Relaxed structures: NdCo2P2

Films of NdCo2P2 were cut with (100) or (101) faces. Each has the bulk's composition, and bare surfaces. The in-plane lattice was held at the bulk's, and all atoms relaxed.

NdCo2P2 (I4/mmm), spin-polarized, relaxed in PBEsol:
{"group": "I4/mmm", "cell": {"a": 3.785, "c": 9.742}, "sites": [["Co", "4d", 0, 0.5, 0.25], ["Nd", "2a", 0, 0, 0], ["P", "4e", 0, 0, 0.3681]]}

The (100) surface of NdCo2P2 (I4/mmm), 7.6 Å film, spin-polarized, relaxed in PBEsol:
20
Lattice="9.7419 0 0 0 3.785 0 0 0 18.6829" pbc="T T F"
P 1.86 1.893 6.37
Nd 4.871 1.893 6.369
P 7.882 1.893 6.37
Co 2.762 0 6.773
Co 6.98 0 6.773
Nd 0 0 7.802
Co 2.623 1.893 8.465
Co 7.119 1.893 8.465
P 3.741 0 8.658
P 6.001 0 8.658
P 1.13 1.893 10.025
P 8.612 1.893 10.025
Co 2.248 0 10.218
Co 7.494 0 10.218
Nd 4.871 1.893 10.881
Co 2.109 1.893 11.91
Co 7.633 1.893 11.91
Nd 0 0 12.314
P 3.011 0 12.313
P 6.731 0 12.313
